Relaxed structures: Na2SnBrI3

Hydrostatic pressure was applied to Na2SnBrI3. The atoms and the lattice relaxed at each pressure.

Na2SnBrI3 (I4mm), unstable to distortion according to a learned potential, relaxed in N12 (VASP):
{"group": "I4mm", "cell": {"a": 6.201, "c": 15.762}, "sites": [["Br", "2a", 0, 0, 0.5476], ["I", "2a", 0, 0, 0.1715], ["I", "4b", 0, 0.5, 0.3687], ["Na", "2a", 0, 0, 0.7198], ["Na", "2a", 0, 0, 0.9836], ["Sn", "2a", 0, 0, 0.3692]]}

Na2SnBrI3 (I4mm), at 1.5 GPa, relaxed in HSE06 (VASP):
{"group": "I4mm", "cell": {"a": 6.026, "c": 15.286}, "sites": [["Br", "2a", 0, 0, 0.5524], ["I", "2a", 0, 0, 0.168], ["I", "4b", 0, 0.5, 0.3655], ["Na", "2a", 0, 0, 0.7283], ["Na", "2a", 0, 0, 0.9792], ["Sn", "2a", 0, 0, 0.3703]]}

Na2SnBrI3 (I4mm), at 1.5 GPa, relaxed in PBEsol (VASP):
{"group": "I4mm", "cell": {"a": 5.971, "c": 15.095}, "sites": [["Br", "2a", 0, 0, 0.5547], ["I", "2a", 0, 0, 0.1691], ["I", "4b", 0, 0.5, 0.3613], ["Na", "2a", 0, 0, 0.732], ["Na", "2a", 0, 0, 0.9784], ["Sn", "2a", 0, 0, 0.3723]]}

Na2SnBrI3 (I4mm), at 1.5 GPa, relaxed in r2SCAN (VASP):
{"group": "I4mm", "cell": {"a": 6.042, "c": 15.172}, "sites": [["Br", "2a", 0, 0, 0.5538], ["I", "2a", 0, 0, 0.1663], ["I", "4b", 0, 0.5, 0.3658], ["Na", "2a", 0, 0, 0.7302], ["Na", "2a", 0, 0, 0.9765], ["Sn", "2a", 0, 0, 0.3708]]}

Na2SnBrI3 (I4mm), at 1.5 GPa, relaxed in N12 (VASP):
{"group": "I4mm", "cell": {"a": 6.022, "c": 15.098}, "sites": [["Br", "2a", 0, 0, 0.5547], ["I", "2a", 0, 0, 0.1681], ["I", "4b", 0, 0.5, 0.3629], ["Na", "2a", 0, 0, 0.7312], ["Na", "2a", 0, 0, 0.9775], ["Sn", "2a", 0, 0, 0.3719]]}

Na2SnBrI3 (I4mm), at 3 GPa, relaxed in HSE06 (VASP):
{"group": "I4mm", "cell": {"a": 5.909, "c": 14.854}, "sites": [["Br", "2a", 0, 0, 0.5563], ["I", "2a", 0, 0, 0.1654], ["I", "4b", 0, 0.5, 0.3636], ["Na", "2a", 0, 0, 0.7341], ["Na", "2a", 0, 0, 0.9749], ["Sn", "2a", 0, 0, 0.3712]]}

Na2SnBrI3 (I4mm), at 3 GPa, relaxed in PBEsol (VASP) (doubtful: the k-mesh, or the interpolation on it, may be too coarse):
{"group": "I4mm", "cell": {"a": 5.85, "c": 14.711}, "sites": [["Br", "2a", 0, 0, 0.5601], ["I", "2a", 0, 0, 0.1676], ["I", "4b", 0, 0.5, 0.3557], ["Na", "2a", 0, 0, 0.7387], ["Na", "2a", 0, 0, 0.9754], ["Sn", "2a", 0, 0, 0.376]]}

Na2SnBrI3 (I4mm), at 3 GPa, relaxed in r2SCAN (VASP) (doubtful: the k-mesh, or the interpolation on it, may be too coarse):
{"group": "I4mm", "cell": {"a": 5.929, "c": 14.743}, "sites": [["Br", "2a", 0, 0, 0.5581], ["I", "2a", 0, 0, 0.1638], ["I", "4b", 0, 0.5, 0.3633], ["Na", "2a", 0, 0, 0.7365], ["Na", "2a", 0, 0, 0.9721], ["Sn", "2a", 0, 0, 0.3721]]}

Na2SnBrI3 (I4mm), at 3 GPa, relaxed in N12 (VASP) (doubtful: the k-mesh, or the interpolation on it, may be too coarse):
{"group": "I4mm", "cell": {"a": 5.886, "c": 14.72}, "sites": [["Br", "2a", 0, 0, 0.5603], ["I", "2a", 0, 0, 0.167], ["I", "4b", 0, 0.5, 0.356], ["Na", "2a", 0, 0, 0.7383], ["Na", "2a", 0, 0, 0.9753], ["Sn", "2a", 0, 0, 0.3763]]}

Na2SnBrI3 (I4mm), at 6 GPa, relaxed in HSE06 (VASP):
{"group": "I4mm", "cell": {"a": 5.739, "c": 14.277}, "sites": [["Br", "2a", 0, 0, 0.5618], ["I", "2a", 0, 0, 0.1622], ["I", "4b", 0, 0.5, 0.3602], ["Na", "2a", 0, 0, 0.7418], ["Na", "2a", 0, 0, 0.9695], ["Sn", "2a", 0, 0, 0.3734]]}

Na2SnBrI3 (I4mm), at 6 GPa, relaxed in PBEsol (VASP) (doubtful: the k-mesh, or the interpolation on it, may be too coarse):
{"group": "I4mm", "cell": {"a": 5.657, "c": 14.259}, "sites": [["Br", "2a", 0, 0, 0.5681], ["I", "2a", 0, 0, 0.1655], ["I", "4b", 0, 0.5, 0.3469], ["Na", "2a", 0, 0, 0.7466], ["Na", "2a", 0, 0, 0.9716], ["Sn", "2a", 0, 0, 0.3836]]}

Na2SnBrI3 (I4mm), at 6 GPa, relaxed in r2SCAN (VASP) (doubtful: the k-mesh, or the interpolation on it, may be too coarse):
{"group": "I4mm", "cell": {"a": 5.753, "c": 14.218}, "sites": [["Br", "2a", 0, 0, 0.5654], ["I", "2a", 0, 0, 0.1617], ["I", "4b", 0, 0.5, 0.3553], ["Na", "2a", 0, 0, 0.7454], ["Na", "2a", 0, 0, 0.9684], ["Sn", "2a", 0, 0, 0.3777]]}

Na2SnBrI3 (I4mm), at 6 GPa, relaxed in N12 (VASP) (doubtful: the k-mesh, or the interpolation on it, may be too coarse):
{"group": "I4mm", "cell": {"a": 5.684, "c": 14.239}, "sites": [["Br", "2a", 0, 0, 0.5681], ["I", "2a", 0, 0, 0.1646], ["I", "4b", 0, 0.5, 0.348], ["Na", "2a", 0, 0, 0.7466], ["Na", "2a", 0, 0, 0.9707], ["Sn", "2a", 0, 0, 0.3833]]}
